Relaxed structures: WMo3Se2Te6

A uniaxial stress strained WMo3Se2Te6 along [010]. Positive strain is tensile. Indices refer to the conventional cell of the ordered crystal (Cm). The atoms and the rest of the lattice relaxed, so that the only stress is the imposed one.

WMo3Se2Te6 (Cm), -0.5% uniaxial strain along [010], relaxed in rev-vdW-DF2 (VASP):
{"group": "Cm", "cell": {"a": 28.443, "b": 3.46, "c": 6.021, "beta": 101.38}, "sites": [["Mo", "2a", 0.1276, 0, 0.4451], ["Mo", "2a", 0.3721, 0, 0.0406], ["Mo", "2a", 0.3723, 0.5, 0.5535], ["Se", "2a", 0.186, 0.5, 0.3413], ["Se", "2a", 0.3142, 0, 0.659], ["Te", "2a", 0.0601, 0.5, 0.2244], ["Te", "2a", 0.0627, 0, 0.724], ["Te", "2a", 0.1934, 0, 0.8442], ["Te", "2a", 0.3067, 0.5, 0.155], ["Te", "2a", 0.4373, 0.5, 0.2756], ["Te", "2a", 0.4396, 0, 0.7761], ["W", "2a", 0.128, 0.5, 0.9612]]}

WMo3Se2Te6 (Cm), -1% uniaxial strain along [010], relaxed in rev-vdW-DF2 (VASP):
{"group": "Cm", "cell": {"a": 28.469, "b": 3.442, "c": 6.028, "beta": 101.4}, "sites": [["Mo", "2a", 0.1276, 0, 0.4452], ["Mo", "2a", 0.3721, 0, 0.0404], ["Mo", "2a", 0.3723, 0.5, 0.5534], ["Se", "2a", 0.1861, 0.5, 0.3411], ["Se", "2a", 0.3142, 0, 0.6591], ["Te", "2a", 0.06, 0.5, 0.2239], ["Te", "2a", 0.0626, 0, 0.7235], ["Te", "2a", 0.1934, 0, 0.844], ["Te", "2a", 0.3067, 0.5, 0.1552], ["Te", "2a", 0.4374, 0.5, 0.276], ["Te", "2a", 0.4397, 0, 0.7766], ["W", "2a", 0.128, 0.5, 0.9615]]}

WMo3Se2Te6 (Cm), -1.5% uniaxial strain along [010], relaxed in rev-vdW-DF2 (VASP):
{"group": "Cm", "cell": {"a": 28.495, "b": 3.425, "c": 6.034, "beta": 101.41}, "sites": [["Mo", "2a", 0.1276, 0, 0.4453], ["Mo", "2a", 0.3721, 0, 0.0403], ["Mo", "2a", 0.3723, 0.5, 0.5533], ["Se", "2a", 0.1862, 0.5, 0.3409], ["Se", "2a", 0.3141, 0, 0.6593], ["Te", "2a", 0.06, 0.5, 0.2235], ["Te", "2a", 0.0626, 0, 0.7231], ["Te", "2a", 0.1934, 0, 0.8437], ["Te", "2a", 0.3066, 0.5, 0.1554], ["Te", "2a", 0.4374, 0.5, 0.2765], ["Te", "2a", 0.4397, 0, 0.777], ["W", "2a", 0.128, 0.5, 0.9617]]}

WMo3Se2Te6 (Cm), -1.5% uniaxial strain along [010], other dimensions held, relaxed in rev-vdW-DF2 (VASP):
{"group": "Cm", "cell": {"a": 28.414, "b": 3.425, "c": 6.016, "beta": 101.39}, "sites": [["Mo", "2a", 0.1276, 0, 0.4454], ["Mo", "2a", 0.3721, 0, 0.0403], ["Mo", "2a", 0.3723, 0.5, 0.5532], ["Se", "2a", 0.1864, 0.5, 0.3414], ["Se", "2a", 0.3139, 0, 0.6589], ["Te", "2a", 0.0598, 0.5, 0.2237], ["Te", "2a", 0.0624, 0, 0.7232], ["Te", "2a", 0.1937, 0, 0.844], ["Te", "2a", 0.3064, 0.5, 0.1551], ["Te", "2a", 0.4376, 0.5, 0.2763], ["Te", "2a", 0.4399, 0, 0.7769], ["W", "2a", 0.128, 0.5, 0.9616]]}
